Monoclinic Li2CrO2F from first principles

The starting structure is that of Li2FeO2F (P-3m1), with Fe replaced by Cr.

Method
VASP relaxed the atoms and the lattice in PBE+U, with PBE PAW potentials (Li_sv, O, F, Cr_pv), a 520 eV cutoff, Gaussian smearing of 0.05 eV, U = 3.7 eV on Cr d and 8×5×2 k-points along the computed cell's own vectors. r2SCAN was run once at that geometry, with no U, from the same starting spins. Its potential for Cr has the 3p shell in the core. The spins are collinear and spin–orbit coupling is left out, so no moment has an orbital part. An atom's moment is the part within a sphere round it, so the atoms' moments needn't add up to the cell's. In a test, such moments on V to Ni lay typically 0.2 to 0.4 μB from measured ordered moments. In a test, a search of spin orders like the one below ended with antiparallel spins for three in four known antiferromagnets, and with parallel ones for seven in eight ferromagnets.

Computing times, on virtual CPUs of a shared Intel Xeon server
Method | k-points | Work | Runs | Total CPU time
PBE+U (VASP) | 8×5×2 | 1 cell of 24 atoms, relaxed | 8 | 3 h
r2SCAN (VASP) | 8×5×2 | 1 cell of 24 atoms, fixed geometry | 1 | 68 min
A total includes any relaxation, mostly from another method's geometry, and further runs for band edges, spin states, other properties or references, whose cells and meshes can differ.

The relaxed crystal lies within 0.1 Å of the higher symmetry P-3m1. In a test of crystals so near a higher symmetry, about one in twenty had stopped over 1 meV per atom short of its minimum. The PBE+U formation energy is against the pure elements, each relaxed by the same method but with no U on Cr. It includes the fitted corrections of Wang et al. (2021) that the Materials Project uses: −0.687 eV for each O, −0.462 eV for each F and −1.999 eV for each Cr. In a test on known compounds, such values lay typically 0.05 eV per atom from measured enthalpies, and over 0.18 in one case of ten. It doesn't show whether the crystal is stable against other compounds.

Structure
The crystal is monoclinic (C2/m). Its 24-atom cell in JSON:
{"lattice_angstrom": [[2.9531, 0.0, 0.0], [0.0, 5.0613, -0.0111], [0.0, -0.0313, 14.3884]], "species": ["Li", "Li", "Li", "Li", "Li", "Li", "Li", "Li", "O", "O", "O", "O", "O", "O", "O", "O", "F", "F", "F", "F", "Cr", "Cr", "Cr", "Cr"], "fractional": [[0.0, 0.0, 0.0], [0.0, 0.0, 0.5], [0.5, 0.167, 0.661], [0.0, 0.333, 0.339], [0.5, 0.5, 0.0], [0.5, 0.5, 0.5], [0.0, 0.667, 0.661], [0.5, 0.833, 0.339], [0.5, 0.1689, 0.9079], [0.0, 0.3311, 0.0921], [0.0, 0.0034, 0.2464], [0.0, 0.9966, 0.7536], [0.0, 0.6689, 0.9079], [0.5, 0.8311, 0.0921], [0.5, 0.5034, 0.2464], [0.5, 0.4966, 0.7536], [0.5, 0.1671, 0.4192], [0.0, 0.3329, 0.5808], [0.0, 0.6671, 0.4192], [0.5, 0.8329, 0.5808], [0.0, 0.3328, 0.8308], [0.5, 0.1672, 0.1692], [0.5, 0.8328, 0.8308], [0.0, 0.6672, 0.1692]]}

Spin moments in μB, in the same order of atoms:
PBE+U: 0.00 0.00 0.00 0.00 0.00 0.00 0.00 0.00 0.00 0.00 0.00 0.00 0.00 0.00 0.00 0.00 0.00 0.00 0.00 0.00 2.90 −2.90 −2.90 2.90
r2SCAN: 0.00 0.00 0.00 0.00 0.00 0.00 0.00 0.00 0.01 −0.01 −0.01 −0.01 −0.01 0.01 0.01 0.01 0.00 0.00 0.00 0.00 2.83 −2.83 −2.83 2.83

Results
Net spin moment of the 24-atom cell: PBE+U gives 0.00 μB, r2SCAN gives 0.00 μB
Formation energy: PBE+U gives −2.671 eV/atom
Volume: PBE+U gives 8.96 Å³ per atom

In PBE+U the state given has antiparallel spins that cancel, and a gap at the computed k-points. Its spins started with sizes of 4 μB on Cr. The cell was doubled to hold this order. The crystal was first relaxed from a start with parallel spins, and two other patterns of signs were then tried at that geometry. The lower lay 24 meV per atom of Cr below the first state, so it was relaxed in its turn and is the one given. The first had parallel spins, with a net moment of 12.00 μB for this cell. An order that wasn't tried may lie lower. The relaxation kept the symmetry of the atoms and their starting spins. Any distortions of under 0.02 Å were then averaged out. The crystal started in the space group P-3m1 and ended in C2/m. That change may belong to this one state at 0 K, and need not be seen in a sample.